Computed properties of Zn2TiSnO6 (C2/m)

This crystal was built from ZnZrO3 (Cm; itself made from Al2O3 by substitution) by replacing 50% of the Zr by Ti in an ordered pattern, then replacing Zr by Sn.

PBE: plane-wave DFT (Quantum ESPRESSO), gave the structure
PBE0: hybrid DFT (our DFT code), at the PBE geometry
RPBE+U: plane-wave DFT (our DFT code; an effective U of 3 eV on Ti d and 5 eV on Zn d (orthogonalised atomic orbitals)), relaxed for itself
MACE-MPA-0: machine-learned potential, relaxed for itself

Computing times, on virtual CPUs of a shared Intel Xeon (Granite Rapids) server
Method | k-points | One run
PBE (Quantum ESPRESSO) | 8×4×8 | not given
RPBE+U (our DFT code) | 8×4×8 | 67 s on 1 CPU
r2SCAN (VASP) | 8×4×8 | not given
PBE0 (our DFT code) | 4×2×4 | 3.1 min on 1 CPU
MACE-MPA-0 | n/a | under 1 s on 1 CPU
One run is the wall time to compute the 10-atom cell from scratch, at fixed geometry with those k-points, plus any analysis of its bands, orbitals and charges, which differs between methods.

A machine-learned potential finds that this structure, once disturbed, distorts and gains at least 6 meV per atom.

Monoclinic, C2/m (No. 12), with a = 12.500 Å, b = 3.152 Å, c = 6.716 Å, β = 107.8°
O 4i (0.0057, 0, 0.208), 4i (0.3952, 0, 0.431), 4i (0.6746, 0, 0.079)
Zn 4i (0.2645, 0, 0.194)
Ti 2c (0, 0, 1/2)
Sn 2b (0, 1/2, 0)

Ti has 6 O at 1.99 to 2.01 Å; Zn has 4 O at 1.90 to 2.19 Å; Sn has 6 O at 2.08 to 2.09 Å.

Property | Method and value
Band gap (eV) | PBE gives 2.20, PBE0 gives 4.62, RPBE+U gives 2.31
Formation energy (eV/atom) | PBE gives −1.920, MACE-MPA-0 gives −2.081
Volume per atom (Å³) | PBE gives 12.60, RPBE+U gives 13.02, MACE-MPA-0 gives 12.65
Bulk modulus (GPa) | MACE-MPA-0 gives 123
Harmonic-mean electron mass (m_e) | RPBE+U gives 0.354
Highest TO phonon at Γ (cm⁻¹) | MACE-MPA-0 gives 704

In PBE the gap is direct; the valence edge is mainly O p.

At 0 K, PBE in our DFT code finds it unstable, with imaginary vibration at the zone centre (down to 192i cm⁻¹).